CdZn4STe4 (I-4)

CdZn4STe4 was built from HgZn4STe4 (I-4; itself made from ZnTe by substitution) by replacing Hg by Cd.

Method
We optimised the atoms and lattice with plane-wave HSE06 in our DFT code, keeping the symmetry. For comparison we relaxed it with r2SCAN (our DFT code) and LDA+U (VASP; U = 5 eV on Zn d).

Computing times, on virtual CPUs of a shared AMD EPYC server
Method | k-points | One run
HSE06 (our DFT code) | 5×5×5 | 1.7 min on 6 CPUs
r2SCAN (our DFT code) | 5×5×5 | 1.9 min on 1 CPU
LDA+U (VASP) | 5×5×5 | not given
revTPSS (VASP) | 5×5×5 | not given
PBE0-1/3 (our DFT code) | 3×3×3 | 2.2 min on 2 CPUs
One run is the wall time to compute the 10-atom cell from scratch, at fixed geometry with those k-points, plus any analysis of its bands, orbitals and charges, which differs between methods. Semilocal runs correct the energies, forces and stresses of PBE0-1/3 (our DFT code) for a coarse k-mesh, and a single run's time leaves them out.

Spin-orbit coupling is left out of the properties listed below, though the crystal holds Te. The formation energy's elemental references include the S8 molecule.

Properties
Property | Method and value
Band gap (eV) | HSE06 gives 2.03, r2SCAN gives 1.65, LDA+U gives 1.40
Formation energy (eV/atom) | HSE06 gives −0.651, r2SCAN gives −0.616
Volume per atom (Å³) | HSE06 gives 28.01, r2SCAN gives 27.64, LDA+U gives 25.80
Harmonic-mean electron mass (m_e) | r2SCAN gives 0.118, LDA+U gives 0.103
Harmonic-mean hole mass (m_e) | r2SCAN gives 0.28, LDA+U gives 0.25

In HSE06 the gap is direct. PBE0-1/3 typically makes a semiconductor's gap 1.1 eV too wide. The hybrid PBE0-1/3 in our DFT code disagrees on the band gap, giving 3.26 eV. Local-orbital LDA in the program GPAW disagrees on the band gap, giving 0.88 eV.

Stability
At 0 K, HSE06 finds no imaginary vibration at the zone centre.

Structure
The crystal is tetragonal, I-4 (No. 82), with a = 9.600 Å, c = 6.079 Å. Its sites are S 2a (0, 0, 0); Zn 8g (0.318, 0.408, 0.274); Te 8g (0.214, 0.607, 0.015); Cd 2d (1/2, 0, 1/4). Zn has 1 S at 2.39 and 3 Te at 2.66 to 2.67 Å; Cd has 4 Te at 2.80 Å.